Computed properties of CoPtNi6Si8 (Pm)

The starting structure is that of NiSi (Pnma), with 1/8 of the Ni replaced by Co and 1/8 of the Ni replaced by Pt in one ordered arrangement.

Our DFT code relaxed the cell in PBEsol, with our DFT code's soft PAW datasets, plane waves to 420 eV, Gaussian smearing of 0.1 eV. A copy was also relaxed with the machine-learned potential PET-OMat-S.

Computing times, on virtual CPUs of a shared Intel Xeon (Granite Rapids) server
Method | k-points | One run
PBEsol (our DFT code) | 6×9×3 | 4.6 min on 1 CPU
r2SCAN+rVV10 (VASP) | 6×9×3 | not given
PET-OMat-S | n/a | under 1 s on 1 CPU
One run is the wall time to compute the 16-atom cell from scratch, at fixed geometry with those k-points, plus any analysis of its bands, orbitals and charges, which differs between methods.

The density of states is a broadened average over interpolated bands, and can be 20% or more from the value at the Fermi level itself. The properties listed below are for a state with no moment on Co or Ni.

The crystal is monoclinic (Pm). Its primitive cell in POSCAR format:
CoPtNi6Si8
1.0
5.1317 0 0.0116
0 3.3641 0
0.025 0 11.2658
Si Co Ni Pt
8 1 6 1
Direct
0.8135 0.5 0.3026
0.1896 0 0.2192
0.3269 0.5 0.4638
0.662 0 0.0344
0.8178 0.5 0.7855
0.1884 0 0.7023
0.3223 0.5 0.9459
0.6755 0 0.548
0.4909 0.5 0.6552
0.5122 0 0.3497
0.4947 0.5 0.1582
0.0092 0 0.4098
0.5086 0 0.8407
0.0036 0 0.8975
0.9903 0.5 0.5933
0.9945 0.5 0.0939

Property | Method and value
Formation energy (eV/atom) | PBEsol gives −0.616, PET-OMat-S gives −0.505
Volume per atom (Å³) | PBEsol gives 12.16, PET-OMat-S gives 12.50
Bulk modulus (GPa) | PET-OMat-S gives 170
Density of states within 0.4 eV of E_F (states/eV per atom) | PBEsol gives 0.28

It has no band gap in PBEsol, and the states at the Fermi level are mainly Ni d and Si p. The tight-binding model GFN1-xTB disagrees on the volume per atom, giving 13.91 Å³.

At 0 K, PET-OMat-S finds no imaginary vibration in a supercell of 64 atoms.